Crystal record: AlAsO4 (Fd-3m)

AlAsO4 was built from ScVO4 (I41/amd) by replacing Sc by Al, then replacing V by As.

How was it computed?
The geometry is from HSE06 (our DFT code, 420 eV cutoff) under symmetry constraints. Values from r2SCAN (our DFT code) and the machine-learned potential MACE-MPA-0 follow a separate relaxation.

Computing times, on virtual CPUs of a shared AMD EPYC server
Method | k-points | One run
HSE06 (our DFT code) | 7×7×7 | 49 s on 6 CPUs
r2SCAN (our DFT code) | 7×7×7 | 29 s on 1 CPU
TASK (GPAW) | 7×7×7 | not given
mBJ (VASP) | 7×7×7 | not given
DD-RSH-CAM (VASP) | 4×4×4 | not given
HSE06+BSE (VASP) | 6×6×6 | not given
MACE-MPA-0 | n/a | under 1 s on 1 CPU
One run is the wall time to compute the 12-atom cell from scratch, at fixed geometry with those k-points, plus any analysis of its bands, orbitals and charges, which differs between methods. One run of DD-RSH-CAM (VASP) leaves out the run for its permittivity. The time of a method with +BSE in its name includes its semilocal bands and screening, but not the run whose gap it borrows.

Where are the atoms?
The crystal is cubic (Fd-3m). Its primitive cell in POSCAR format:
AlAsO4
1.0
-2.8056 2.8056 3.9677
2.8056 -2.8056 3.9677
2.8056 2.8056 -3.9677
O Al As
8 2 2
Direct
0.1352 0.3784 0.7568
0.6148 0.8716 0.7432
0.1284 0.8716 0.7432
0.6216 0.3784 0.7568
0.6216 0.3784 0.2432
0.1284 0.8716 0.2568
0.1284 0.3852 0.2568
0.6216 0.8648 0.2432
0.75 0.25 0.5
0 0 0
0.5 0.5 0
0.25 0.75 0.5

What is known of its stability?
At 0 K, HSE06 finds no imaginary vibration at the zone centre.

What does the calculation predict?
Property | HSE06 | r2SCAN | MACE-MPA-0
Band gap (eV) | 4.88 | 3.61 | n/a
Formation energy (eV/atom) | −1.801 | −1.925 | n/a
Volume per atom (Å³) | 10.41 | 10.43 | 11.01
Bulk modulus (GPa) | n/a | n/a | 183
Harmonic-mean electron mass (m_e) | n/a | 0.367 | n/a

In HSE06 the gap is direct. The hybrid DD-RSH-CAM in the program VASP disagrees on the band gap, giving 7.07 eV. Local-orbital AM05 in the program SIESTA disagrees on the band gap, giving 2.14 eV. Excitons were added by the Bethe-Salpeter equation (HSE06+BSE, in VASP), on PBEsol bands moved rigidly to the gap of HSE06. The equation's k-mesh and limited bands can put its refractive index 5% off, or 10% near the absorption edge. HSE06's gap is often 1 to 3 eV too narrow in a wide-gap crystal, and about 1 eV in a thin film, which puts the excitons too low by as much, and an index up to 15% too high. In HSE06+BSE, the mean refractive index at 589 nm is 1.87.

What has been measured?
A sample of this composition has been made, with a cell that fits P3121 (“The crystal structure of AlAsO4 at high pressure”, 1991).